Relaxed structures: Nb2O5

Biaxial strain was applied to Nb2O5 in the (001) plane. Positive strain is tensile. The atoms and the rest of the lattice relaxed, so that the only stress is the imposed one.

Nb2O5 (Pmm2), +1.5% biaxial strain in the (001) plane, relaxed in PBE (VASP):
{"group": "Pmm2", "cell": {"a": 3.896, "b": 7.526, "c": 6.172}, "sites": [["Nb", "1a", 0, 0, 0.4629], ["Nb", "1b", 0, 0.5, 0.5244], ["Nb", "2g", 0, 0.2512, 0.997], ["O", "1a", 0, 0, 0.12], ["O", "1b", 0, 0.5, 0.866], ["O", "1c", 0.5, 0, 0.4393], ["O", "1d", 0.5, 0.5, 0.5558], ["O", "2g", 0, 0.1683, 0.7065], ["O", "2g", 0, 0.3023, 0.3308], ["O", "2h", 0.5, 0.2668, 0.0186]]}

Nb2O5 (Pmm2), +3% biaxial strain in the (001) plane, relaxed in PBE (VASP):
{"group": "Pmm2", "cell": {"a": 3.954, "b": 7.638, "c": 6.12}, "sites": [["Nb", "1a", 0, 0, 0.4697], ["Nb", "1b", 0, 0.5, 0.5273], ["Nb", "2g", 0, 0.2509, 0.0011], ["O", "1a", 0, 0, 0.1247], ["O", "1b", 0, 0.5, 0.8724], ["O", "1c", 0.5, 0, 0.4466], ["O", "1d", 0.5, 0.5, 0.5544], ["O", "2g", 0, 0.1718, 0.7022], ["O", "2g", 0, 0.3105, 0.3247], ["O", "2h", 0.5, 0.2586, 0.0115]]}

Nb2O5 (Pmm2), +4.5% biaxial strain in the (001) plane, relaxed in PBE (VASP):
{"group": "Pmm2", "cell": {"a": 4.012, "b": 7.749, "c": 6.076}, "sites": [["Nb", "1a", 0, 0, 0.478], ["Nb", "1b", 0, 0.5, 0.5325], ["Nb", "2g", 0, 0.25, 0.0053], ["O", "1a", 0, 0, 0.1317], ["O", "1b", 0, 0.5, 0.8788], ["O", "1c", 0.5, 0, 0.4558], ["O", "1d", 0.5, 0.5, 0.5547], ["O", "2g", 0, 0.1787, 0.6947], ["O", "2g", 0, 0.3211, 0.316], ["O", "2h", 0.5, 0.25, 0.0053]]}

Nb2O5 (Pmm2), +4.5% biaxial strain in the (001) plane, other dimensions held, relaxed in PBE (VASP):
{"group": "Pmm2", "cell": {"a": 4.012, "b": 7.749, "c": 6.234}, "sites": [["Nb", "1a", 0, 0, 0.4842], ["Nb", "1b", 0, 0.5, 0.5265], ["Nb", "2g", 0, 0.25, 0.0053], ["O", "1a", 0, 0, 0.1329], ["O", "1b", 0, 0.5, 0.8777], ["O", "1c", 0.5, 0, 0.4571], ["O", "1d", 0.5, 0.5, 0.5537], ["O", "2g", 0, 0.1771, 0.6975], ["O", "2g", 0, 0.323, 0.3131], ["O", "2h", 0.5, 0.2499, 0.0052]]}
